Orthorhombic MgRhCuGa from first principles

This crystal was derived from MgRhCuZn (Pmmm) by replacing Zn by Ga.

We optimised the atoms and lattice with plane-wave r2SCAN in our DFT code, keeping the symmetry. For comparison we relaxed it with the hybrid HSE06 (our DFT code).

Computing times, on virtual CPUs of a shared AMD EPYC server
Method | k-points | One run
r2SCAN (our DFT code) | 11×10×10 | 59 s on 1 CPU
r2SCAN+SOC (our DFT code) | 11×10×10 | 97 s on 2 CPUs
mBEEF (VASP) | 11×10×10 | not given
HISS (our DFT code) | 9×8×8 | 38 s on 4 CPUs
HSE06 (our DFT code) | 9×8×8 | 43 s on 4 CPUs
One run is the wall time to compute the 4-atom cell from scratch, at fixed geometry with those k-points, plus any analysis of its bands, orbitals and charges, which differs between methods.

The plasma energy is the unscreened one, from the bands' slopes on the Fermi surface, which was sampled on a fine grid of its own, and not on the k-mesh. It is not the plasmon's energy, which is shifted by transitions between bands. Among metals that have been measured, Drude fits to optical data mostly come within 10% of such values for simple and noble metals. They are up to about 40% lower for transition metals and their compounds, and lower still for strongly correlated ones. The mean over directions is a root mean square. The product ρλ of resistivity and mean free path follows from the Fermi surface alone, which was sampled on a fine grid of its own, and not on the k-mesh. It assumes one mean free path λ for all electrons, and gives neither ρ nor λ by itself. The smaller it is, the less resistivity a thin film's or wire's surfaces add. As a guide to real films it is rough: among metals that have been measured, fits to resistivity against thickness match it for some, and are larger for most, at times tenfold. The mean over directions is a harmonic one. HSE06 tends to make a metal's bands too wide and its moments too large, so a GGA is often nearer to measurement.

Formation energy (eV/atom): r2SCAN gives −0.404, HSE06 gives −0.510
Volume per atom (Å³): r2SCAN gives 13.90, HSE06 gives 14.03
Drude plasma energy (mean over directions), in eV: r2SCAN gives 6.28
Resistivity times mean free path, ρλ (mean over directions), in 10⁻¹⁶ Ω m²: r2SCAN gives 9.5

It has no band gap in r2SCAN, and the states at the Fermi level are mainly Rh d and Ga p. It has none in HISS or HSE06 either. Local-orbital rev-vdW-DF2 in the program CP2K has no result, as it failed a test of convergence.

At 0 K, PBEsol in our DFT code finds an imaginary vibration in a supercell of 576 atoms, which may only come from too few k-points, though HSE06 finds no imaginary vibration at the zone centre.

The crystal is orthorhombic, Pmmm (No. 47), with a = 3.213 Å, b = 4.131 Å, c = 4.189 Å. Its sites are Mg 1a (0, 0, 0); Cu 1f (1/2, 1/2, 0); Ga 1g (0, 1/2, 1/2); Rh 1d (1/2, 0, 1/2).